Relaxed structures: InAlPSb

In InAlPSb, one In atom in 8 (next to 4 Sb) was replaced by Mg or Ge. All runs used one cell of 32 atoms, in which the atoms and the lattice relaxed.

InAlPSb (R3m), relaxed in r2SCAN+D3(BJ):
{"group": "R3m", "cell": {"a": 4.215, "c": 42.018}, "sites": [["Al", "3a", 0, 0, 0.2474], ["Al", "3a", 0, 0, 0.5092], ["In", "3a", 0, 0, 0.7512], ["In", "3a", 0, 0, 0.9899], ["P", "3a", 0, 0, 0.1911], ["P", "3a", 0, 0, 0.9294], ["Sb", "3a", 0, 0, 0.4464], ["Sb", "3a", 0, 0, 0.6852]]}

InAlPSb (R3m), relaxed in HISS:
{"group": "R3m", "cell": {"a": 4.214, "c": 41.915}, "sites": [["Al", "3a", 0, 0, 0.2477], ["Al", "3a", 0, 0, 0.5087], ["In", "3a", 0, 0, 0.7511], ["In", "3a", 0, 0, 0.9904], ["P", "3a", 0, 0, 0.1912], ["P", "3a", 0, 0, 0.9299], ["Sb", "3a", 0, 0, 0.4458], ["Sb", "3a", 0, 0, 0.6851]]}

Mg substituting for In (next to 4 Sb) in InAlPSb (R3m), 1 in 8, spin-polarized, relaxed in r2SCAN:
{"group": "R3m", "cell": {"a": 8.38, "c": 42.627}, "sites": [["Al", "3a", 0, 0, 0.2465], ["Al", "3a", 0, 0, 0.5091], ["Al", "9b", 0.1669, 0.3337, 0.5807], ["Al", "9b", 0.1671, 0.3342, 0.8422], ["In", "3a", 0, 0, 0.9902], ["In", "9b", 0.0037, 0.5019, 0.9889], ["In", "9b", 0.0096, 0.5048, 0.7531], ["Mg", "3a", 0, 0, 0.746], ["P", "3a", 0, 0, 0.1909], ["P", "3a", 0, 0, 0.9301], ["P", "9b", 0.0024, 0.5012, 0.9291], ["P", "9b", 0.1667, 0.3334, 0.525], ["Sb", "3a", 0, 0, 0.4466], ["Sb", "3a", 0, 0, 0.6827], ["Sb", "9b", 0.0215, 0.5108, 0.447], ["Sb", "9b", 0.1672, 0.3344, 0.0201]]}

Mg substituting for In (next to 4 Sb) in InAlPSb (R3m), 1 in 8, spin-polarized, relaxed in PBEsol:
{"group": "R3m", "cell": {"a": 8.332, "c": 42.524}, "sites": [["Al", "3a", 0, 0, 0.4905], ["Al", "3a", 0, 0, 0.754], ["Al", "9b", 0.0006, 0.5003, 0.7524], ["Al", "9b", 0.1668, 0.3336, 0.8242], ["In", "3a", 0, 0, 0.0098], ["In", "9b", 0.1712, 0.3425, 0.3448], ["In", "9b", 0.1728, 0.3456, 0.5795], ["Mg", "3a", 0, 0, 0.2565], ["P", "3a", 0, 0, 0.0697], ["P", "3a", 0, 0, 0.8097], ["P", "9b", 0.0002, 0.5001, 0.8082], ["P", "9b", 0.1684, 0.3369, 0.4045], ["Sb", "3a", 0, 0, 0.3195], ["Sb", "3a", 0, 0, 0.5531], ["Sb", "9b", 0.0003, 0.5001, 0.3126], ["Sb", "9b", 0.1811, 0.3622, 0.8862]]}

Mg substituting for In (next to 4 Sb) in InAlPSb (R3m), 1 in 8, spin-polarized, relaxed in r2SCAN+D3(BJ):
{"group": "R3m", "cell": {"a": 8.333, "c": 42.456}, "sites": [["Al", "3a", 0, 0, 0.4908], ["Al", "3a", 0, 0, 0.7536], ["Al", "9b", 0.0005, 0.5002, 0.7526], ["Al", "9b", 0.0007, 0.5003, 0.4911], ["In", "3a", 0, 0, 0.0098], ["In", "9b", 0.169, 0.3379, 0.3446], ["In", "9b", 0.1717, 0.3435, 0.5802], ["Mg", "3a", 0, 0, 0.2544], ["P", "3a", 0, 0, 0.0699], ["P", "3a", 0, 0, 0.8092], ["P", "9b", 0.0001, 0.5001, 0.8084], ["P", "9b", 0.1679, 0.3359, 0.4043], ["Sb", "3a", 0, 0, 0.3175], ["Sb", "3a", 0, 0, 0.5532], ["Sb", "9b", 0.001, 0.5005, 0.3131], ["Sb", "9b", 0.1782, 0.3563, 0.8863]]}

Ge substituting for In (next to 4 Sb) in InAlPSb (R3m), 1 in 8, relaxed in r2SCAN:
32
Lattice="-4.1998 7.2756 0.0039 -4.1839 -7.2664 0.0487 4.1034 -2.4731 14.0911" pbc="T T T"
In -2.479 3.43 0.406
In -4.009 -7.165 0.495
In -2.17 -3.549 0.483
In -4.179 -0.058 0.479
P -2.129 -3.642 3.034
P -4.232 0.002 3.032
P -0.034 -0.005 2.998
P -2.167 3.615 2.964
Al -2.133 -6.067 3.693
Al -4.225 -2.423 3.66
Al -0.032 -2.436 3.662
Al -2.14 1.214 3.661
P -4.21 -2.416 6.043
P -0.02 -2.423 6.042
P -2.121 1.216 6.042
P -2.121 -6.06 6.071
Al -4.217 -4.832 6.714
Al -6.305 -1.214 6.715
Al -2.101 -1.199 6.704
Al -4.223 2.426 6.699
Sb -0.21 -4.956 9.344
Sb 2.097 -1.331 9.324
Sb -0.116 2.494 9.328
Sb -1.933 -1.098 9.392
Ge 0.166 0.104 10.408
In 1.867 -3.761 10.611
In -2.171 -3.547 10.624
In -4.171 -0.081 10.632
Sb -0.434 -0.21 13.108
Sb -0.229 -7.212 13.402
Sb -2.164 -3.844 13.397
Sb 2.122 -3.591 13.374

Ge substituting for In (next to 4 Sb) in InAlPSb (R3m), 1 in 8, relaxed in PBEsol:
32
Lattice="-4.1419 7.1815 0.0022 -4.0445 -7.1252 0.0532 4.0155 -2.4625 13.9994" pbc="T T T"
In -2.698 3.189 0.424
In -2.061 -3.253 0.474
In -3.935 0.003 0.454
In -7.686 0.209 0.556
P -2.167 3.555 2.93
P -2.063 -3.584 2.996
P -4.152 0.027 2.989
P -0.068 -0.038 2.976
Al -4.116 -2.365 3.6
Al -2.108 1.208 3.637
Al -2.075 -5.973 3.655
Al -0.022 -2.41 3.661
P -2.035 -5.949 6.028
P 0.016 -2.386 6.034
P -4.078 -2.34 5.992
P -2.063 1.219 6.012
Al -4.067 -4.703 6.702
Al -2.018 -1.153 6.663
Al -6.113 -1.148 6.713
Al -4.117 2.413 6.663
Sb -0.634 -5.123 9.215
Sb 2.139 -1.554 9.322
Sb -1.644 -0.9 9.324
Sb -0.288 2.632 9.316
Ge 0.492 0.29 10.395
In 1.43 -3.955 10.565
In -2.176 -3.266 10.618
In -3.953 -0.186 10.655
Sb -0.752 -0.319 12.784
Sb 2.292 -3.362 13.146
Sb -1.946 -3.976 13.315
Sb -0.228 -7.046 13.406

Ge substituting for In (next to 4 Sb) in InAlPSb (R3m), 1 in 8, relaxed in r2SCAN+D3(BJ):
32
Lattice="-4.1636 7.2144 0.0046 -4.1446 -7.2035 0.0636 4.0404 -2.4669 14.0223" pbc="T T T"
In -2.556 3.338 0.406
In -3.898 -7.068 0.518
In -2.167 -3.48 0.495
In -4.126 -0.074 0.491
P -2.161 3.576 2.943
P -2.117 -3.62 3.03
P -4.207 -0.001 3.03
P -0.047 -0.014 2.985
Al -4.193 -2.407 3.644
Al -0.04 -2.423 3.647
Al -2.131 1.199 3.647
Al -2.127 -6.024 3.686
P -4.167 -2.393 6.021
P -0.018 -2.407 6.019
P -2.104 1.207 6.019
P -2.104 -6.01 6.055
Al -4.18 -4.786 6.698
Al -6.244 -1.207 6.698
Al -2.078 -1.187 6.683
Al -4.188 2.404 6.679
Sb -0.318 -4.973 9.298
Sb 2.095 -1.386 9.276
Sb -0.165 2.521 9.281
Sb -1.843 -1.045 9.357
Ge 0.255 0.156 10.372
In 1.744 -3.789 10.578
In -2.192 -3.462 10.6
In -4.11 -0.135 10.605
Sb -0.56 -0.271 12.992
Sb -2.157 -3.882 13.346
Sb 2.126 -3.538 13.308
Sb -0.29 -7.135 13.351
